Sr2Pt3ZnSb4 (P-4m2)

The starting structure is a calculated one from the Alexandria database (agm004518398).

How was it computed?
We optimised the atoms and lattice with plane-wave r2SCAN in our DFT code, keeping the symmetry. For comparison we relaxed it with PBEsol (our DFT code) and the machine-learned potential PET-OMat-S.

Computing times, on virtual CPUs of a shared AMD EPYC server
Method | k-points | One run
r2SCAN (our DFT code) | 7×7×3 | 79 s on 1 CPU
r2SCAN (VASP) | 7×7×3 | not given
PBEsol (our DFT code) | 7×7×3 | 41 s on 1 CPU
MS1 (VASP) | 7×7×3 | not given
r2SCAN+SOC (our DFT code) | 7×7×3 | 1.8 min on 2 CPUs
HISS+SOC (our DFT code) | 7×7×3 | 3.6 min on 16 CPUs
HSE06 (our DFT code) | 7×7×3 | 64 s on 8 CPUs
PET-OMat-S | n/a | under 1 s on 1 CPU
One run is the wall time to compute the 10-atom cell from scratch, at fixed geometry with those k-points, plus any analysis of its bands, orbitals and charges, which differs between methods.

A machine-learned potential finds that this structure, once disturbed, distorts and gains at least 21 meV per atom. The density of states is a broadened average over interpolated bands, and can be 20% or more from the value at the Fermi level itself.

What does the calculation predict?
Formation energy (eV/atom): r2SCAN gives −0.784, PBEsol gives −0.707, PET-OMat-S gives −0.704
Volume per atom (Å³): r2SCAN gives 23.58, PBEsol gives 23.09, PET-OMat-S gives 24.19
Density of states at E_F (states/eV per atom): r2SCAN gives 0.29, PBEsol gives 0.30
Highest phonon at Γ (cm⁻¹): PBEsol gives 186, PET-OMat-S gives 170

It has no band gap in r2SCAN, and the states at the Fermi level are mainly Sb p and Pt d. It has none in HISS+SOC or HSE06 either.

What is known of its stability?
At 0 K, PBEsol finds it unstable, with imaginary vibration at the zone centre (down to 55i cm⁻¹).

Where are the atoms?
The crystal is tetragonal, P-4m2 (No. 115), with a = 4.651 Å, c = 10.900 Å. Its sites are Zn 1b (1/2, 1/2, 0); Sr 2g (0, 1/2, 0.2464); Sb 1c (1/2, 1/2, 1/2), 1d (0, 0, 1/2), 2g (1/2, 0, 0.1330); Pt 1a (0, 0, 0), 2g (1/2, 0, 0.3753).